Computed properties of MgPbSe2 (P-3m1)

MgPbSe2 was derived from MgGeSe2 (P-3m1) by replacing Ge by Pb.

r2SCAN: meta-GGA DFT (VASP), gave the structure
HSE06: hybrid DFT (VASP), relaxed for itself
PBEsol: plane-wave DFT (Quantum ESPRESSO), relaxed for itself

Computing times, on virtual CPUs of a shared Intel Xeon server
Method | k-points | One run
r2SCAN (VASP) | 8×8×4 | not given
PBEsol (Quantum ESPRESSO) | 8×8×4 | 2.9 min on 1 CPU
SCAN (GPAW) | 8×8×4 | not given
HSE06 (VASP) | 5×5×3 | not given
N12-SX (VASP) | 5×5×3 | not given
One run is the wall time to compute the 4-atom cell from scratch, at fixed geometry with those k-points, plus any analysis of its bands, orbitals and charges, which differs between methods. Semilocal runs correct the energies, forces and stresses of HSE06 (VASP) and N12-SX (VASP) for a coarse k-mesh, and a single run's time leaves them out.

Spin-orbit coupling is left out of the gap, though the crystal holds Pb. A mobility here is the drift mobility that phonons alone allow, with no impurities, defects or alloy disorder; a Hall mobility can be 0.6 to 2 times that. It is from the Boltzmann equation at the r2SCAN geometry, with bands fitted to a separate HSE06 run and spin–orbit coupling added. The phonons and couplings are PBEsol's, as the program for them takes no meta-GGA. The phonons are adjusted to match the speeds of sound and zone-centre vibrations of r2SCAN (VASP), and PBEsol's permittivity is lowered by a rule tuned to measured ones. In tests with r2SCAN the mobility was 0.7 to 1.2 times the highest measured one for the purest crystals (Si, Ge, GaAs and InP). Across 33 crystals this ratio was typically 1.3, as it was with PBEsol, and between 0.8 and 5 in four cases out of five. A change of under about 10% can be numerical. The HSE06 k-mesh is coarse, which can put its gap about 0.05 eV off.

The crystal is trigonal, P-3m1 (No. 164), with a = 4.058 Å, c = 7.035 Å. Its sites are Mg 1a (0, 0, 0); Pb 1b (0, 0, 1/2); Se 2d (1/3, 2/3, 0.213).

Property | r2SCAN | HSE06 | PBEsol
Band gap (eV) | 0.88 | 1.08 | 0.54
Formation energy (eV/atom) | −0.993 | −0.934 | −0.836
Volume per atom (Å³) | 25.08 | 24.97 | 24.53
Electron mobility at 300 K (mean over directions), in cm²/(V s) | 60.5 | n/a | n/a

In r2SCAN the gap is indirect; the valence edge is mainly Se p and Pb s; the conduction edge is mainly Pb p and Se p.

At 0 K, r2SCAN finds no imaginary vibration at the zone centre.